MoBiBr (P-6m2)

MoBiBr was derived from MoAsBr (P-6m2; itself made from MoTe2 by substitution) by replacing As by Bi.

VASP relaxed the cell in PBE+D3(BJ), with PBE PAW potentials (Br, Mo_sv, Bi_d), a 450 eV cutoff, Gaussian smearing of 0.1 eV. That geometry also served for TPSS (VASP).

Computing times, on virtual CPUs of a shared server
Method | k-points | One run
PBE+D3(BJ) (VASP) | 13×13×3 | 1.8 min on 1 CPU
TPSS (VASP) | 13×13×3 | 6.2 min on 2 CPUs
One run is the wall time to compute the 6-atom cell from scratch, at fixed geometry with those k-points, plus any analysis of its bands, orbitals and charges, which differs between methods.

A machine-learned potential finds that this structure, once disturbed, distorts and gains at least 233 meV per atom. The density of states is a broadened average over interpolated bands, and can be 20% or more from the value at the Fermi level itself. The formation energy's elemental references include the Br2 molecule.

Hexagonal, P-6m2 (No. 187), with a = 3.299 Å, c = 14.626 Å
Bi 2i (2/3, 1/3, 0.3518)
Br 2g (0, 0, 0.1271)
Mo 1e (2/3, 1/3, 0), 1b (0, 0, 1/2)

In PBE+D3(BJ) it is unstable against its elements.

Method | Formation energy (eV/atom) | Volume per atom (Å³) | Density of states at E_F (states/eV per atom)
PBE+D3(BJ) | 0.153 | 22.97 | 1.11
TPSS | n/a | n/a | 1.02

It has no band gap in PBE+D3(BJ), and the states at the Fermi level are mainly Mo d.